Relaxed structures: TiMo2

The amount of Zr in TiMo2 was varied, by putting it in place of one Ti atom in cells of 36, 24 and 12 atoms. In each cell the atoms and the lattice relaxed.

Zr substituting for Ti in TiMo2 (Fmmm), 8.33% Zr, relaxed in PBEsol (VASP):
{"group": "Immm", "cell": {"a": 9.043, "b": 9.402, "c": 13.157}, "sites": [["Mo", "4i", 0, 0, 0.3323], ["Mo", "4j", 0, 0.5, 0.1677], ["Mo", "8l", 0, 0.1668, 0.1683], ["Mo", "8l", 0, 0.3312, 0.3296], ["Mo", "8m", 0.2481, 0, 0.1699], ["Mo", "16o", 0.2499, 0.3334, 0.1678], ["Ti", "2a", 0, 0, 0], ["Ti", "4f", 0.25, 0, 0.5], ["Ti", "4g", 0, 0.3344, 0], ["Ti", "4h", 0, 0.1642, 0.5], ["Ti", "8n", 0.2466, 0.1694, 0], ["Zr", "2b", 0, 0.5, 0.5]]}

Zr substituting for Ti in TiMo2 (Fmmm), 12.5% Zr, relaxed in PBEsol (VASP):
{"group": "C2/m", "cell": {"a": 12.522, "b": 9.074, "c": 8.094, "beta": 125.48}, "sites": [["Mo", "4i", 0.0014, 0.5, 0.3367], ["Mo", "4i", 0.0016, 0, 0.341], ["Mo", "4i", 0.2458, 0.5, 0.6595], ["Mo", "4i", 0.249, 0, 0.6637], ["Mo", "8j", 0.1238, 0.2504, 0.6633], ["Mo", "8j", 0.1271, 0.2518, 0.3387], ["Ti", "2b", 0, 0.5, 0], ["Ti", "4i", 0.2493, 0.5, 0.0005], ["Ti", "8j", 0.1267, 0.2534, 0.9989], ["Zr", "2a", 0, 0, 0]]}

Zr substituting for Ti in TiMo2 (Fmmm), 25% Zr, relaxed in PBEsol (VASP):
{"group": "C2/m", "cell": {"a": 9.114, "b": 6.278, "c": 7.014, "beta": 108.95}, "sites": [["Mo", "4i", 0.1641, 0.5, 0.6614], ["Mo", "4i", 0.1664, 0, 0.6607], ["Mo", "8j", 0.0852, 0.2523, 0.3409], ["Ti", "2b", 0, 0.5, 0], ["Ti", "4e", 0.25, 0.25, 0], ["Zr", "2a", 0, 0, 0]]}

Zr substituting for Ti in TiMo2 (Fmmm), 25% Zr, relaxed in r2SCAN (VASP):
{"group": "C2/m", "cell": {"a": 9.222, "b": 6.339, "c": 7.061, "beta": 109.03}, "sites": [["Mo", "4i", 0.1638, 0, 0.6602], ["Mo", "4i", 0.1662, 0.5, 0.6598], ["Mo", "8j", 0.0855, 0.2477, 0.342], ["Ti", "2a", 0, 0, 0], ["Ti", "4e", 0.25, 0.25, 0], ["Zr", "2b", 0, 0.5, 0]]}
